Relaxed structures: Cd2ZnSeTe2

Shear strain was applied to Cd2ZnSeTe2 between [010] and [001]. The strain is the decrease of the right angle between them, in hundredths of a radian. Indices refer to the conventional cell of the ordered crystal (Imm2). On the tetragonal axes of the simpler crystal in which Se and Te aren't told apart, [001] is of the type <001> and [010] is of the type <100>. Only the atoms relaxed in the strained cells.

Cd2ZnSeTe2 (Imm2), +2.25% shear strain between [010] and [001], relaxed in LDA:
{"group": "Cm", "cell": {"a": 18.846, "b": 4.317, "c": 4.349, "beta": 102.05}, "sites": [["Cd", "2a", 0.1626, 0.5, 0.6641], ["Cd", "2a", 0.346, 0, 0.3543], ["Se", "2a", 0.4255, 0, 0.9264], ["Te", "2a", 0.0699, 0, 0.5645], ["Te", "2a", 0.2536, 0.5, 0.2483], ["Zn", "2a", 0.4925, 0.5, 0.9924]]}

Cd2ZnSeTe2 (Imm2), +4.5% shear strain between [010] and [001], relaxed in LDA:
{"group": "Cm", "cell": {"a": 18.753, "b": 4.317, "c": 4.35, "beta": 100.82}, "sites": [["Cd", "2a", 0.1625, 0.5, 0.6655], ["Cd", "2a", 0.3458, 0, 0.3626], ["Se", "2a", 0.4254, 0, 0.9273], ["Te", "2a", 0.07, 0, 0.5591], ["Te", "2a", 0.2538, 0.5, 0.2431], ["Zn", "2a", 0.4924, 0.5, 0.9924]]}

Cd2ZnSeTe2 (Imm2), +6.75% shear strain between [010] and [001], relaxed in LDA:
{"group": "Cm", "cell": {"a": 18.663, "b": 4.317, "c": 4.351, "beta": 99.59}, "sites": [["Cd", "2a", 0.1625, 0.5, 0.6671], ["Cd", "2a", 0.3456, 0, 0.3707], ["Se", "2a", 0.4254, 0, 0.9281], ["Te", "2a", 0.0701, 0, 0.5537], ["Te", "2a", 0.254, 0.5, 0.2382], ["Zn", "2a", 0.4924, 0.5, 0.9921]]}
